Relaxed structures: In2Ga2Al3N7

One point defect at a time was put into In2Ga2Al3N7: N vacancy (site 4 of 7); Al vacancy (site 1 of 3); In vacancy (site 1 of 2). The perfect cell has 42 atoms. Its lattice was held, and the atoms relaxed.

In2Ga2Al3N7 (R3m), relaxed in r2SCAN:
{"group": "R3m", "cell": {"a": 3.233, "c": 56.146}, "sites": [["Al", "3a", 0, 0, 0.1425], ["Al", "3a", 0, 0, 0.7108], ["Al", "3a", 0, 0, 0.9998], ["Ga", "3a", 0, 0, 0.2879], ["Ga", "3a", 0, 0, 0.5752], ["In", "3a", 0, 0, 0.4269], ["In", "3a", 0, 0, 0.8586], ["N", "3a", 0, 0, 0.0334], ["N", "3a", 0, 0, 0.1756], ["N", "3a", 0, 0, 0.3227], ["N", "3a", 0, 0, 0.4657], ["N", "3a", 0, 0, 0.6098], ["N", "3a", 0, 0, 0.7438], ["N", "3a", 0, 0, 0.8972]]}

In2Ga2Al3N7 (R3m), relaxed in PBEsol:
{"group": "R3m", "cell": {"a": 3.234, "c": 56.099}, "sites": [["Al", "3a", 0, 0, 0.0002], ["Al", "3a", 0, 0, 0.2892], ["Al", "3a", 0, 0, 0.8575], ["Ga", "3a", 0, 0, 0.4249], ["Ga", "3a", 0, 0, 0.7121], ["In", "3a", 0, 0, 0.1414], ["In", "3a", 0, 0, 0.573], ["N", "3a", 0, 0, 0.1029], ["N", "3a", 0, 0, 0.256], ["N", "3a", 0, 0, 0.3903], ["N", "3a", 0, 0, 0.5343], ["N", "3a", 0, 0, 0.6773], ["N", "3a", 0, 0, 0.8243], ["N", "3a", 0, 0, 0.9665]]}

In2Ga2Al3N7 (R3m), relaxed in r2SCAN+rVV10:
{"group": "R3m", "cell": {"a": 3.226, "c": 56.057}, "sites": [["Al", "3a", 0, 0, 0.0002], ["Al", "3a", 0, 0, 0.2892], ["Al", "3a", 0, 0, 0.8575], ["Ga", "3a", 0, 0, 0.4248], ["Ga", "3a", 0, 0, 0.7121], ["In", "3a", 0, 0, 0.1413], ["In", "3a", 0, 0, 0.573], ["N", "3a", 0, 0, 0.1028], ["N", "3a", 0, 0, 0.2562], ["N", "3a", 0, 0, 0.3902], ["N", "3a", 0, 0, 0.5343], ["N", "3a", 0, 0, 0.6773], ["N", "3a", 0, 0, 0.8244], ["N", "3a", 0, 0, 0.9666]]}

A neutral N vacancy (site 4 of 7) in In2Ga2Al3N7 (R3m), 42-atom cell, relaxed in r2SCAN:
41
Lattice="0 5.6001 0 -4.8499 -2.8001 0 0 -1.8667 18.7155" pbc="T T T"
Al -3.233 0 0.023
Al 0 0 0.023
Al -1.617 2.8 0.023
N -3.233 -1.867 0.599
N -1.617 0.933 0.599
N 0 3.733 0.599
Ga -3.233 -1.867 2.555
Ga -1.617 0.933 2.555
Ga 0 3.733 2.555
N -1.616 -0.933 3.191
N -3.233 1.866 3.192
N 0 1.867 3.191
Ga -1.617 -0.934 5.136
Ga -3.233 1.866 5.136
Ga 0 1.866 5.136
N -3.233 0.004 5.763
N -0.004 -0.003 5.762
N -1.613 2.797 5.762
In -4.706 -2.717 7.931
In -3.233 -0.168 7.932
In -1.761 2.883 7.931
N -1.616 0.933 8.795
N 0 3.733 8.795
Al -1.617 0.934 10.655
Al 0 3.734 10.655
Al -3.233 -1.866 10.923
N -4.847 -0.934 11.231
N -1.619 -0.934 11.231
N -3.233 1.871 11.23
In -1.61 -0.929 13.481
In -3.233 1.859 13.481
In -0.007 1.871 13.481
N -4.847 -2.798 14.396
N -3.233 -0.003 14.396
N -1.62 2.802 14.396
Al -3.233 0 16.261
Al 0 0 16.261
Al -1.617 2.8 16.261
N -3.233 -1.866 16.847
N -1.617 0.934 16.846
N 0 3.734 16.846

A neutral N vacancy (site 4 of 7) in In2Ga2Al3N7 (R3m), 42-atom cell, relaxed in PBEsol:
41
Lattice="0 5.6014 0 -4.8509 -2.8007 0 0 -1.8671 18.6996" pbc="T T T"
Al -3.234 0 0.024
Al 0 0 0.024
Al -1.617 2.801 0.024
N -3.234 -1.867 0.6
N -1.617 0.933 0.6
N 0 3.734 0.6
Ga -3.234 -1.867 2.558
Ga -1.617 0.933 2.558
Ga 0 3.734 2.558
N -1.617 -0.933 3.194
N -3.234 1.866 3.194
N 0 1.867 3.194
Ga -1.617 -0.934 5.14
Ga -3.234 1.867 5.14
Ga 0 1.867 5.14
N -3.234 0.003 5.768
N -0.003 -0.002 5.767
N -1.614 2.798 5.767
In -4.705 -2.718 7.929
In -3.234 -0.169 7.93
In -1.763 2.884 7.929
N -1.617 0.933 8.786
N 0 3.734 8.786
Al -1.617 0.934 10.652
Al 0 3.735 10.652
Al -3.234 -1.866 10.899
N -4.85 -0.933 11.222
N -1.618 -0.933 11.222
N -3.234 1.869 11.221
In -1.611 -0.93 13.46
In -3.234 1.861 13.459
In -0.006 1.871 13.46
N -4.848 -2.799 14.371
N -3.234 -0.003 14.371
N -1.62 2.802 14.371
Al -3.234 0 16.242
Al 0 0 16.242
Al -1.617 2.801 16.242
N -3.234 -1.867 16.826
N -1.617 0.934 16.825
N 0 3.734 16.825

A neutral N vacancy (site 4 of 7) in In2Ga2Al3N7 (R3m), 42-atom cell, relaxed in r2SCAN+rVV10:
41
Lattice="0 5.5882 0 -4.8396 -2.7941 0 0 -1.8627 18.6855" pbc="T T T"
Al -3.226 0 0.025
Al 0 0 0.024
Al -1.613 2.794 0.024
N -3.226 -1.863 0.601
N -1.613 0.931 0.601
N 0 3.725 0.601
Ga -3.226 -1.863 2.554
Ga -1.613 0.931 2.554
Ga 0 3.725 2.554
N -1.613 -0.931 3.189
N -3.226 1.862 3.189
N 0 1.863 3.189
Ga -1.613 -0.932 5.131
Ga -3.226 1.862 5.131
Ga 0 1.862 5.131
N -3.226 0.004 5.755
N -0.004 -0.003 5.754
N -1.609 2.791 5.754
In -4.692 -2.709 7.92
In -3.226 -0.171 7.921
In -1.76 2.879 7.92
N -1.613 0.931 8.778
N 0 3.725 8.778
Al -1.613 0.932 10.636
Al 0 3.726 10.636
Al -3.226 -1.862 10.895
N -4.837 -0.932 11.21
N -1.616 -0.932 11.21
N -3.226 1.867 11.21
In -1.606 -0.927 13.454
In -3.226 1.855 13.454
In -0.007 1.867 13.454
N -4.836 -2.792 14.372
N -3.226 -0.003 14.372
N -1.616 2.796 14.372
Al -3.226 0 16.233
Al 0 0 16.233
Al -1.614 2.794 16.233
N -3.226 -1.863 16.821
N -1.613 0.931 16.82
N 0 3.726 16.82

A neutral Al vacancy (site 1 of 3) in In2Ga2Al3N7 (R3m), 42-atom cell, spin-polarized, relaxed in r2SCAN:
41
Lattice="0 5.6001 0 -4.8499 -2.8001 0 0 -1.8667 18.7155" pbc="T T T"
N -2.941 -1.698 0.69
N -1.909 1.102 0.69
N 0 3.396 0.69
Ga -3.23 -1.865 2.568
Ga -1.619 0.935 2.568
Ga 0 3.73 2.568
N -1.602 -0.925 3.216
N 0 1.85 3.216
N -3.248 1.875 3.216
Ga -1.612 -0.931 5.15
Ga -3.238 1.869 5.15
Ga 0 1.862 5.15
N -3.233 0 5.78
N 0 0 5.796
N -1.617 2.8 5.78
In -3.233 0 7.939
In -1.617 2.8 7.939
In 0 0 7.95
N -3.231 -1.865 8.86
N -1.619 0.935 8.86
N 0 3.73 8.859
Al -3.232 -1.866 10.711
Al -1.617 0.934 10.711
Al 0 3.732 10.709
N -1.616 -0.933 11.278
N -3.234 1.867 11.278
N 0 1.867 11.278
In -1.612 -0.936 13.449
In -3.238 1.864 13.449
In 0 1.872 13.449
N -3.229 -0.003 14.368
N 0 0.005 14.368
N -1.621 2.797 14.368
Al -3.207 -0.015 16.227
Al 0 0.03 16.227
Al -1.643 2.785 16.227
N 0 3.733 16.595
N -3.233 -1.867 16.814
N -1.617 0.933 16.814
Al -3.233 -1.867 18.688
Al -1.616 0.933 18.688

A neutral Al vacancy (site 1 of 3) in In2Ga2Al3N7 (R3m), 42-atom cell, spin-polarized, relaxed in PBEsol:
41
Lattice="0 5.6014 0 -4.8509 -2.8007 0 0 -1.8671 18.6996" pbc="T T T"
N -2.942 -1.698 0.69
N -1.909 1.102 0.69
N 0 3.398 0.69
Ga -3.231 -1.865 2.56
Ga -1.62 0.936 2.56
Ga 0 3.731 2.559
N -1.601 -0.924 3.216
N 0 1.849 3.216
N -3.25 1.877 3.216
Ga -1.612 -0.931 5.148
Ga -3.239 1.87 5.148
Ga 0 1.862 5.148
N -3.234 0 5.78
N 0 0 5.795
N -1.617 2.801 5.78
In -3.234 0 7.928
In 0 0 7.941
In -1.617 2.8 7.928
N -3.231 -1.866 8.85
N -1.62 0.935 8.85
N 0 3.731 8.848
Al -3.233 -1.867 10.704
Al -1.618 0.934 10.704
Al 0 3.733 10.702
N -1.616 -0.934 11.27
N -3.235 1.867 11.27
N 0 1.867 11.27
In -1.611 -0.937 13.433
In -3.24 1.863 13.433
In 0 1.874 13.433
N -3.228 -0.004 14.349
N 0 0.006 14.35
N -1.623 2.797 14.349
Al -3.217 -0.01 16.227
Al 0 0.019 16.227
Al -1.634 2.791 16.227
N 0 3.734 16.578
N -3.234 -1.867 16.793
N -1.617 0.933 16.793
Al -3.234 -1.867 18.677
Al -1.617 0.934 18.677

A neutral Al vacancy (site 1 of 3) in In2Ga2Al3N7 (R3m), 42-atom cell, spin-polarized, relaxed in r2SCAN+rVV10:
41
Lattice="0 5.5882 0 -4.8396 -2.7941 0 0 -1.8627 18.6855" pbc="T T T"
N -2.944 -1.7 0.688
N -1.895 1.094 0.688
N 0 3.4 0.687
Ga -3.225 -1.862 2.564
Ga -1.614 0.932 2.564
Ga 0 3.725 2.564
N -1.6 -0.923 3.211
N 0 1.847 3.211
N -3.24 1.871 3.211
Ga -1.609 -0.929 5.142
Ga -3.231 1.865 5.142
Ga 0 1.858 5.142
N -3.226 0 5.77
N 0 0 5.785
N -1.613 2.794 5.77
In -3.226 0 7.924
In 0 0 7.934
In -1.613 2.794 7.924
N -3.224 -1.861 8.846
N -1.616 0.933 8.846
N 0 3.723 8.845
Al -3.226 -1.862 10.695
Al -1.614 0.932 10.695
Al 0 3.725 10.693
N -1.612 -0.931 11.259
N -3.227 1.863 11.259
N 0 1.863 11.259
In -1.609 -0.934 13.426
In -3.231 1.86 13.426
In 0 1.867 13.426
N -3.223 -0.002 14.347
N 0 0.004 14.347
N -1.617 2.792 14.347
Al -3.201 -0.015 16.203
Al 0 0.029 16.203
Al -1.639 2.779 16.203
N 0 3.725 16.576
N -3.226 -1.863 16.787
N -1.613 0.931 16.787
Al -3.227 -1.863 18.658
Al -1.613 0.931 18.658

A neutral In vacancy (site 1 of 2) in In2Ga2Al3N7 (R3m), 42-atom cell, spin-polarized, relaxed in r2SCAN:
41
Lattice="0 5.6001 0 -4.8499 -2.8001 0 0 -1.8667 18.7155" pbc="T T T"
Al -3.229 -0.002 0.019
Al 0 0.005 0.019
Al -1.621 2.798 0.019
N -3.233 -1.867 0.609
N -1.617 0.933 0.609
N 0 3.734 0.601
Ga -3.233 -1.867 2.556
Ga -1.617 0.933 2.556
Ga 0 3.734 2.552
N -1.616 -0.934 3.201
N -3.234 1.866 3.201
N 0 1.867 3.2
Ga -1.616 -0.934 5.14
Ga -3.234 1.867 5.14
Ga 0 1.867 5.139
N -3.233 0 5.774
N 0 0.001 5.774
N -1.617 2.8 5.774
In -3.237 -0.002 7.939
In 0 0.004 7.939
In -1.613 2.798 7.939
N -3.23 -1.869 8.857
N -1.62 0.931 8.857
N 0 3.737 8.857
Al -3.21 -1.88 10.722
Al -1.64 0.92 10.722
Al 0 3.761 10.722
N 0 1.867 11.095
N -1.617 -0.933 11.282
N -3.233 1.867 11.282
In -1.616 -0.933 13.447
In -3.233 1.867 13.447
N -3.255 -0.013 14.39
N 0 0.026 14.389
N -1.595 2.787 14.39
Al -3.259 -0.015 16.249
Al 0 0.03 16.248
Al -1.591 2.785 16.249
N -3.225 -1.871 16.851
N -1.625 0.929 16.851
N 0 3.743 16.851

A neutral In vacancy (site 1 of 2) in In2Ga2Al3N7 (R3m), 42-atom cell, spin-polarized, relaxed in PBEsol:
41
Lattice="0 5.6014 0 -4.8509 -2.8007 0 0 -1.8671 18.6996" pbc="T T T"
Al -3.23 -0.002 0.021
Al 0 0.005 0.021
Al -1.621 2.798 0.021
N -3.234 -1.867 0.61
N -1.617 0.934 0.61
N 0 3.734 0.602
Ga -3.234 -1.867 2.558
Ga -1.617 0.933 2.558
Ga 0 3.735 2.555
N -1.616 -0.934 3.2
N -3.235 1.867 3.2
N 0 1.868 3.199
Ga -1.617 -0.934 5.143
Ga -3.234 1.867 5.143
Ga 0 1.868 5.141
N -3.234 0 5.773
N 0 0.001 5.773
N -1.617 2.801 5.773
In -3.24 -0.003 7.933
In 0 0.007 7.933
In -1.611 2.797 7.933
N -3.229 -1.87 8.844
N -1.622 0.931 8.844
N 0 3.74 8.844
Al -3.221 -1.875 10.721
Al -1.63 0.926 10.721
Al 0 3.75 10.721
N 0 1.867 11.084
N -1.617 -0.934 11.273
N -3.234 1.867 11.273
In -1.617 -0.934 13.429
In -3.234 1.867 13.429
N -3.253 -0.011 14.367
N 0 0.022 14.367
N -1.598 2.789 14.367
Al -3.256 -0.013 16.23
Al 0 0.026 16.23
Al -1.595 2.788 16.23
N -3.227 -1.871 16.832
N -1.624 0.93 16.832
N 0 3.743 16.832

A neutral In vacancy (site 1 of 2) in In2Ga2Al3N7 (R3m), 42-atom cell, spin-polarized, relaxed in r2SCAN+rVV10:
41
Lattice="0 5.5882 0 -4.8396 -2.7941 0 0 -1.8627 18.6855" pbc="T T T"
Al -3.222 -0.003 0.018
Al 0 0.005 0.018
Al -1.618 2.791 0.018
N -3.226 -1.863 0.609
N -1.613 0.931 0.609
N 0 3.726 0.6
Ga 0 3.726 2.549
Ga -3.226 -1.863 2.553
Ga -1.613 0.931 2.553
N -1.612 -0.932 3.196
N -3.227 1.862 3.196
N 0 1.864 3.196
Ga -1.613 -0.932 5.133
Ga -3.227 1.863 5.133
Ga 0 1.863 5.132
N -3.226 0 5.766
N 0 0.001 5.766
N -1.613 2.794 5.766
In -3.23 -0.002 7.926
In 0 0.004 7.926
In -1.61 2.792 7.926
N -3.224 -1.864 8.845
N -1.616 0.93 8.845
N 0 3.729 8.845
Al -3.202 -1.877 10.709
Al -1.637 0.917 10.709
Al 0 3.754 10.708
N 0 1.863 11.084
N -1.613 -0.931 11.265
N -3.226 1.863 11.265
In -1.613 -0.931 13.427
In -3.227 1.863 13.427
N -3.26 -0.02 14.36
N 0 0.039 14.36
N -1.579 2.774 14.36
Al -3.253 -0.016 16.219
Al 0 0.031 16.219
Al -1.586 2.778 16.219
N -3.217 -1.868 16.822
N -1.623 0.926 16.822
N 0 3.736 16.822
